Monoclinic MgBiSbF8 from first principles

This crystal was built from MgSb2F8 (C2/m) by replacing 50% of the Sb by Bi in an ordered pattern.

We optimised the atoms and lattice with plane-wave r2SCAN+D3(BJ) in our DFT code, keeping the symmetry. For comparison we relaxed it with the hybrid HSE06+D3(BJ) (our DFT code) and rVV10 (our DFT code).

Computing times, on virtual CPUs of a shared AMD EPYC server
Method | k-points | One run
r2SCAN+D3(BJ) (our DFT code) | 5×5×5 | 77 s on 1 CPU
r2SCAN+D3(BJ) (VASP) | 5×5×5 | not given
rVV10 (our DFT code) | 5×5×5 | 48 s on 1 CPU
r2SCAN+D4+SOC (our DFT code) | 5×5×5 | 1.7 min on 2 CPUs
HSE06+D3(BJ) (our DFT code) | 3×3×3 | 71 s on 1 CPU
RS-DDH+SOC (our DFT code) | 3×3×3 | 5.2 min on 2 CPUs
One run is the wall time to compute the 11-atom cell from scratch, at fixed geometry with those k-points, plus any analysis of its bands, orbitals and charges, which differs between methods. One run of RS-DDH+SOC (our DFT code) leaves out the run for its permittivity. Semilocal runs correct the energies, forces and stresses of HSE06+D3(BJ) (our DFT code) for a coarse k-mesh, and a single run's time leaves them out.

Spin-orbit coupling is left out of the properties listed below, though the crystal holds Bi and Sb. HSE06+D3(BJ) (our DFT code): In tests on layered crystals, this functional made a layer's own lattice about 1% too small, and put the layers about 3% too close. The HSE06+D3(BJ) k-mesh is coarse, which can put its gap about 0.05 eV off.

{"space_group": "Cm (No. 8)", "abc_angstrom": [9.526, 7.078, 4.843], "angles": [90, 109.06, 90], "sites": [["F", "2a", 0.877, 0, 0.2532], ["F", "2a", 0.1342, 0, 0.7535], ["F", "2a", 0.5949, 0, 0.8566], ["F", "2a", 0.4006, 0, 0.1149], ["F", "4b", 0.3588, 0.3068, 0.7535], ["F", "4b", 0.1348, 0.1911, 0.2453], ["Mg", "2a", 0.0016, 0, 0.0016], ["Bi", "2a", 0.6755, 0, 0.3446], ["Sb", "2a", 0.3288, 0, 0.678]]}

Method | Band gap (eV) | Formation energy (eV/atom) | Volume per atom (Å³) | Bulk modulus (GPa)
r2SCAN+D3(BJ) | 5.00 | −2.877 | 14.03 | n/a
HSE06+D3(BJ) | 5.83 | −2.736 | 14.05 | 56
rVV10 | 4.20 | −2.810 | 14.42 | 65

In r2SCAN+D3(BJ) the gap is indirect; the valence edge is mainly F p and Sb s.

At 0 K, r2SCAN+D3(BJ) finds no imaginary vibration at the zone centre, though the machine-learned potential PET-MAD-S 1.6+D3(BJ) finds it unstable, with imaginary vibration in a supercell of 22 atoms (down to 41i cm⁻¹).